Relaxed structures: ThCu2H2

In ThCu2H2, every Cu atom was replaced by V, Fe, Co or Pd. Each began in the structure of ThCu2H2, and the atoms and the lattice relaxed within its symmetry.

ThCu2H2 (P6/mmm), relaxed in r2SCAN+rVV10:
{"group": "P6/mmm", "cell": {"a": 4.228, "c": 3.916}, "sites": [["Cu", "2d", "1/3", "2/3", 0.5], ["H", "2c", "1/3", "2/3", 0], ["Th", "1a", 0, 0, 0]]}

ThV2H2 (P6/mmm), relaxed in PBEsol:
{"group": "P6/mmm", "cell": {"a": 4.195, "c": 4.032}, "sites": [["H", "2c", "1/3", "2/3", 0], ["Th", "1a", 0, 0, 0], ["V", "2d", "1/3", "2/3", 0.5]]}

ThV2H2 (P6/mmm), relaxed in r2SCAN+rVV10:
{"group": "P6/mmm", "cell": {"a": 4.327, "c": 3.881}, "sites": [["H", "2c", "1/3", "2/3", 0], ["Th", "1a", 0, 0, 0], ["V", "2d", "1/3", "2/3", 0.5]]}

ThFe2H2 (P6/mmm), spin-polarized, unstable to distortion according to a learned potential, relaxed in PBEsol:
{"group": "P6/mmm", "cell": {"a": 4.1, "c": 3.811}, "sites": [["Fe", "2d", "1/3", "2/3", 0.5], ["H", "2c", "1/3", "2/3", 0], ["Th", "1a", 0, 0, 0]]}

ThFe2H2 (P6/mmm), spin-polarized, unstable to distortion according to a learned potential, relaxed in r2SCAN+rVV10:
{"group": "P6/mmm", "cell": {"a": 4.255, "c": 3.822}, "sites": [["Fe", "2d", "1/3", "2/3", 0.5], ["H", "2c", "1/3", "2/3", 0], ["Th", "1a", 0, 0, 0]]}

ThCo2H2 (P6/mmm), unstable to distortion according to a learned potential, relaxed in r2SCAN:
{"group": "P6/mmm", "cell": {"a": 4.188, "c": 3.647}, "sites": [["Co", "2d", "1/3", "2/3", 0.5], ["H", "2c", "1/3", "2/3", 0], ["Th", "1a", 0, 0, 0]]}

ThCo2H2 (P6/mmm), unstable to distortion according to a learned potential, relaxed in r2SCAN+rVV10:
{"group": "P6/mmm", "cell": {"a": 4.176, "c": 3.63}, "sites": [["Co", "2d", "1/3", "2/3", 0.5], ["H", "2c", "1/3", "2/3", 0], ["Th", "1a", 0, 0, 0]]}

ThPd2H2 (P6/mmm), relaxed in r2SCAN:
{"group": "P6/mmm", "cell": {"a": 4.644, "c": 3.636}, "sites": [["H", "2c", "1/3", "2/3", 0], ["Pd", "2d", "1/3", "2/3", 0.5], ["Th", "1a", 0, 0, 0]]}

ThPd2H2 (P6/mmm), relaxed in PBEsol:
{"group": "P6/mmm", "cell": {"a": 4.598, "c": 3.609}, "sites": [["H", "2c", "1/3", "2/3", 0], ["Pd", "2d", "1/3", "2/3", 0.5], ["Th", "1a", 0, 0, 0]]}

ThPd2H2 (P6/mmm), relaxed in r2SCAN+rVV10:
{"group": "P6/mmm", "cell": {"a": 4.625, "c": 3.623}, "sites": [["H", "2c", "1/3", "2/3", 0], ["Pd", "2d", "1/3", "2/3", 0.5], ["Th", "1a", 0, 0, 0]]}

ThV2H2 (P6/mmm), held on the lattice of ThCu2H2, relaxed in r2SCAN:
{"group": "P6/mmm", "cell": {"a": 4.238, "c": 3.945}, "sites": [["H", "2c", "1/3", "2/3", 0], ["Th", "1a", 0, 0, 0], ["V", "2d", "1/3", "2/3", 0.5]]}

ThV2H2 (P6/mmm), held on the lattice of ThCu2H2, relaxed in PBEsol:
{"group": "P6/mmm", "cell": {"a": 4.222, "c": 3.852}, "sites": [["H", "2c", "1/3", "2/3", 0], ["Th", "1a", 0, 0, 0], ["V", "2d", "1/3", "2/3", 0.5]]}

ThV2H2 (P6/mmm), held on the lattice of ThCu2H2, relaxed in r2SCAN+rVV10:
{"group": "P6/mmm", "cell": {"a": 4.226, "c": 3.919}, "sites": [["H", "2c", "1/3", "2/3", 0], ["Th", "1a", 0, 0, 0], ["V", "2d", "1/3", "2/3", 0.5]]}
